Crystal record: SrCuGaN (P4/nmm)

The starting structure is a calculated one, made by putting other elements into a structure from the Materials Project or the Crystallography Open Database and relaxing it with the learned potential PET-OMat.

Method
We optimised the atoms and lattice with plane-wave r2SCAN in our DFT code, keeping the symmetry. For comparison we relaxed it with PBEsol (our DFT code) and the machine-learned potential PET-OMat-S.

Computing times, on virtual CPUs of a shared AMD EPYC server
Method | k-points | One run
r2SCAN (our DFT code) | 9×9×4 | 45 s on 1 CPU
r2SCAN (VASP) | 9×9×4 | not given
PBEsol (our DFT code) | 9×9×4 | 30 s on 1 CPU
r2SCAN+SOC (our DFT code) | 9×9×4 | 1.7 min on 2 CPUs
OFR2 (VASP) | 9×9×4 | not given
HSE06 (our DFT code) | 9×9×4 | 66 s on 6 CPUs
PET-OMat-S | n/a | under 1 s on 1 CPU
One run is the wall time to compute the 8-atom cell from scratch, at fixed geometry with those k-points, plus any analysis of its bands, orbitals and charges, which differs between methods.

The density of states is a broadened average over interpolated bands, and can be 20% or more from the value at the Fermi level itself.

Properties
Property | Method and value
Formation energy (eV/atom) | r2SCAN gives −0.508, PBEsol gives −0.458, PET-OMat-S gives −0.442
Volume per atom (Å³) | r2SCAN gives 17.15, PBEsol gives 16.74, PET-OMat-S gives 17.65
Bulk modulus (GPa) | PBEsol gives 85, PET-OMat-S gives 76
Density of states at E_F (states/eV per atom) | r2SCAN gives 0.26, PBEsol gives 0.27
Shear modulus (GPa) | PBEsol gives 34, PET-OMat-S gives 29
Debye temperature from elasticity (K) | PBEsol gives 314, PET-OMat-S gives 293
Highest phonon at Γ (cm⁻¹) | PBEsol gives 707, PET-OMat-S gives 691

It has no band gap in r2SCAN. It has none in HSE06 either. With 12×12×5 k-points in place of 9×9×4, r2SCAN gives a density of states at E_F of 0.33 states/eV per atom.

Stability
At 0 K, PBEsol finds no imaginary vibration at the zone centre.

Structure
The crystal is tetragonal (P4/nmm). Its primitive cell in POSCAR format:
SrCuGaN
1.0
3.786 0 0
0 3.786 0
0 0 9.5738
N Cu Ga Sr
2 2 2 2
Direct
0.5 0 0.6401
0 0.5 0.3599
0 0 0
0.5 0.5 0
0.5 0 0.831
0 0.5 0.169
0.5 0 0.3691
0 0.5 0.6309